Computed properties of SrZr3O6 (P4/mmm)

SrZr3O6 was derived from SrTi3O6 (P4/mmm; itself made from LaAlO3 by substitution) by replacing Ti by Zr.

PBEsol: plane-wave DFT, gave the structure
MACE-MPA-0: machine-learned potential, relaxed for itself
r2SCAN+rVV10: meta-GGA DFT, relaxed for itself

Computing times, on virtual CPUs of a shared Intel Xeon (Granite Rapids) server
Method | k-points | One run
PBEsol | 8×8×4 | 25 s on 1 CPU
r2SCAN+rVV10 | 8×8×4 | 36 s on 1 CPU
HSE06 | 4×4×2 | 3.3 min on 1 CPU
MACE-MPA-0 | n/a | under 1 s on 1 CPU
One run is the wall time to compute the 10-atom cell from scratch, at fixed geometry with those k-points, plus any analysis of its bands, orbitals and charges, which differs between methods.

A machine-learned potential finds that this structure, once disturbed, distorts and gains at least 314 meV per atom. The density of states is a broadened average over interpolated bands, and can be 20% or more from the value at the Fermi level itself.

The crystal is tetragonal (P4/mmm). Its primitive cell in fractional coordinates:
a, b, c = 4.092, 4.092, 8.181 Å; α, β, γ = 90°, 90°, 90°
O 0.5 0 0.7351
O 0 0.5 0.7351
O 0 0 0
O 0.5 0 0.2649
O 0 0.5 0.2649
O 0 0 0.5
Zr 0 0 0.7453
Zr 0 0 0.2547
Zr 0.5 0.5 0.5
Sr 0.5 0.5 0

Property | Method and value
Formation energy (eV/atom) | PBEsol gives −2.752, MACE-MPA-0 gives −2.836, r2SCAN+rVV10 gives −2.996
Volume per atom (Å³) | PBEsol gives 13.70, MACE-MPA-0 gives 14.46, r2SCAN+rVV10 gives 13.81
Density of states at E_F (states/eV per atom) | PBEsol gives 0.57, r2SCAN+rVV10 gives 0.56

It has no band gap in PBEsol, and the states at the Fermi level are mainly Zr d.

At 0 K, MACE-MPA-0 finds it unstable, with imaginary vibration at the zone centre (down to 217i cm⁻¹).